Crystal record: Cu3Ir4Pb2 (P-3m1)

This crystal was built from Fe3Co4Ge2 (P-3m1) by replacing Fe by Cu, then replacing Co by Ir, then replacing Ge by Pb.

The geometry is from r2SCAN (our DFT code, 500 eV cutoff) under symmetry constraints. Values from the hybrid HSE06 (our DFT code), PBEsol (our DFT code) and the machine-learned potential MACE-MPA-0 follow a separate relaxation.

Computing times, on virtual CPUs of a shared Intel Xeon server
Method | k-points | One run
r2SCAN (our DFT code) | 9×9×4 | 99 s on 1 CPU
PBEsol (our DFT code) | 9×9×4 | 63 s on 1 CPU
r2SCAN+SOC (our DFT code) | 9×9×4 | 2.5 min on 2 CPUs
MS-PBEl (VASP) | 9×9×4 | not given
HSE06 (our DFT code) | 9×9×4 | 2.1 min on 8 CPUs
HISS (our DFT code) | 9×9×4 | 2.4 min on 8 CPUs
MACE-MPA-0 | n/a | under 1 s on 1 CPU
One run is the wall time to compute the 9-atom cell from scratch, at fixed geometry with those k-points, plus any analysis of its bands, orbitals and charges, which differs between methods.

A machine-learned potential finds that this structure, once disturbed, distorts and gains at least 104 meV per atom. HSE06 tends to make a metal's bands too wide and its moments too large, so a GGA is often nearer to measurement. The density of states is a broadened average over interpolated bands, and can be 20% or more from the value at the Fermi level itself.

Trigonal, P-3m1 (No. 164), with a = 4.334 Å, c = 8.600 Å
Cu 1a (0, 0, 0), 2d (1/3, 2/3, 0.461)
Ir 2c (0, 0, 0.348), 2d (1/3, 2/3, 0.093)
Pb 2d (2/3, 1/3, 0.227)

Property | Method and value
Formation energy (eV/atom) | r2SCAN gives 0.393, HSE06 gives 0.316, PBEsol gives 0.430, MACE-MPA-0 gives 0.403
Volume per atom (Å³) | r2SCAN gives 15.54, HSE06 gives 15.35, PBEsol gives 15.24, MACE-MPA-0 gives 15.74
Density of states at E_F (states/eV per atom) | r2SCAN gives 0.49, HSE06 gives 0.40, PBEsol gives 0.56
Highest phonon at Γ (cm⁻¹) | r2SCAN gives 213, PBEsol gives 207, MACE-MPA-0 gives 179

It has no band gap in r2SCAN, and the states at the Fermi level are mainly Ir d. It has none in HSE06 or HISS either. Local-orbital BLYP in the program SIESTA disagrees on the volume per atom, giving 17.60 Å³.

At 0 K, r2SCAN finds no imaginary vibration at the zone centre, though PBEsol finds almost no stiffness against one strain. In r2SCAN it is unstable against its elements.